Trigonal Mn2SnF6 from first principles

The starting structure is a calculated one from the Alexandria database (agm005711255).

The DFT code relaxed the cell in HSE06, with the DFT code's soft PAW datasets, plane waves to 420 eV, Gaussian smearing of 0.02 eV. That geometry also served for r2SCAN+rVV10. A copy was also relaxed with r2SCAN and the machine-learned potential PET-OMat-S.

Computing times, on virtual CPUs of a shared AMD EPYC server
Method | k-points | One run
HSE06 | 5×5×5 | 52 s on 4 CPUs
r2SCAN | 5×5×5 | 44 s on 1 CPU
r2SCAN+rVV10 | 5×5×5 | 22 s on 1 CPU
HSE03 | 3×3×3 | 51 s on 1 CPU
PET-OMat-S | n/a | under 1 s on 1 CPU
PBEsol+DMFT (w2dynamics) | 6×8×8 | not given
One run is the wall time to compute the 9-atom cell from scratch, at fixed geometry with those k-points, plus any analysis of its bands, orbitals and charges, which differs between methods. DMFT's k-points and times are for primitive cells, which can have fewer atoms, and one run covers its bands and all the iterations of its loop.

The formation energy's elemental references include antiferromagnetic fcc Mn. Bulk Mn2SnF6 was computed with parallel spins. At its relaxed geometry under PBEsol, the lower of two antiparallel starts ends within 15 meV per magnetic atom, so the true order is left open.

Property | Method and value
Band gap (eV) | HSE06 gives 4.06, r2SCAN gives 2.62, r2SCAN+rVV10 gives 2.62
Formation energy (eV/atom) | HSE06 gives −2.653, r2SCAN gives −2.674
Spin moment per atom (μB) | HSE06 gives 1.11, r2SCAN gives 1.11, r2SCAN+rVV10 gives 1.11
Volume per atom (Å³) | HSE06 gives 15.30, r2SCAN gives 14.97, PET-OMat-S gives 15.69
Bulk modulus (GPa) | PET-OMat-S gives 61
Harmonic-mean electron mass (m_e) | r2SCAN gives 0.633, r2SCAN+rVV10 gives 0.620
Harmonic-mean hole mass (m_e) | r2SCAN gives 2.60

Dynamical mean-field theory (PBEsol+DMFT in w2dynamics; U = 6.8 eV and J = 0.76 eV on Mn d; a static U of 12 eV on F p) describes the paramagnet at 600 K. Such results depend on U and J, and a gap is typically 0.6 eV off. The paramagnet is an insulator, whose gap is set by a wide band with few states. It has a gap of about 5.2 eV and unscreened d moments of up to 4.9 μB.

At 0 K, PBEsol in a DFT program finds no imaginary vibration at the zone centre.

The crystal is trigonal (P-31m). Its primitive cell in extended XYZ format, in Å:
9
Lattice="5.5904 0 0 -2.7952 4.8414 0 0 0 5.089" pbc="T T T"
F 1.977 0 1.116
F 3.613 0 3.973
F -0.989 1.712 1.116
F -1.807 3.129 3.973
F 1.807 3.129 1.116
F 0.989 1.712 3.973
Mn 0 3.228 0
Mn 2.795 1.614 0
Sn 0 0 2.545

Mn has 6 F at 2.13 Å; Sn has 6 F at 2.44 Å.